Relaxed structures: Fe3NiO4

Biaxial strain was applied to Fe3NiO4 in the (001) plane. Positive strain is tensile. Indices refer to the conventional cell of the ordered crystal (Pmmm). On the cubic axes of the simpler crystal in which Fe and Ni aren't told apart, (001) is of the type {110}. The atoms and the rest of the lattice relaxed, so that the only stress is the imposed one.

Fe3NiO4 (Pmmm), -2% biaxial strain in the (001) plane, spin-polarized, relaxed in PBEsol (VASP):
{"group": "Pmmm", "cell": {"a": 2.945, "b": 4.145, "c": 6.137}, "sites": [["Fe", "1a", 0, 0, 0], ["Fe", "2t", 0.5, 0.5, 0.2506], ["Ni", "1c", 0, 0, 0.5], ["O", "1e", 0, 0.5, 0], ["O", "1g", 0, 0.5, 0.5], ["O", "2s", 0.5, 0, 0.2561]]}

Fe3NiO4 (Pmmm), -1% biaxial strain in the (001) plane, spin-polarized, relaxed in PBEsol (VASP):
{"group": "Pmmm", "cell": {"a": 2.975, "b": 4.187, "c": 6.045}, "sites": [["Fe", "1a", 0, 0, 0], ["Fe", "2t", 0.5, 0.5, 0.2503], ["Ni", "1c", 0, 0, 0.5], ["O", "1e", 0, 0.5, 0], ["O", "1g", 0, 0.5, 0.5], ["O", "2s", 0.5, 0, 0.2556]]}

Fe3NiO4 (Pmmm), +1% biaxial strain in the (001) plane, spin-polarized, relaxed in PBEsol (VASP):
{"group": "Pmmm", "cell": {"a": 3.035, "b": 4.272, "c": 5.869}, "sites": [["Fe", "1a", 0, 0, 0], ["Fe", "2t", 0.5, 0.5, 0.2495], ["Ni", "1c", 0, 0, 0.5], ["O", "1e", 0, 0.5, 0], ["O", "1g", 0, 0.5, 0.5], ["O", "2s", 0.5, 0, 0.2545]]}

Fe3NiO4 (Pmmm), +2% biaxial strain in the (001) plane, spin-polarized, relaxed in PBEsol (VASP):
{"group": "Pmmm", "cell": {"a": 3.065, "b": 4.314, "c": 5.738}, "sites": [["Fe", "1a", 0, 0, 0], ["Fe", "2t", 0.5, 0.5, 0.2493], ["Ni", "1c", 0, 0, 0.5], ["O", "1e", 0, 0.5, 0], ["O", "1g", 0, 0.5, 0.5], ["O", "2s", 0.5, 0, 0.254]]}

Fe3NiO4 (Pmmm), +2% biaxial strain in the (001) plane, other dimensions held, spin-polarized, relaxed in PBEsol (VASP):
{"group": "Pmmm", "cell": {"a": 3.065, "b": 4.314, "c": 5.954}, "sites": [["Fe", "1a", 0, 0, 0], ["Fe", "2t", 0.5, 0.5, 0.25], ["Ni", "1c", 0, 0, 0.5], ["O", "1e", 0, 0.5, 0], ["O", "1g", 0, 0.5, 0.5], ["O", "2s", 0.5, 0, 0.2534]]}
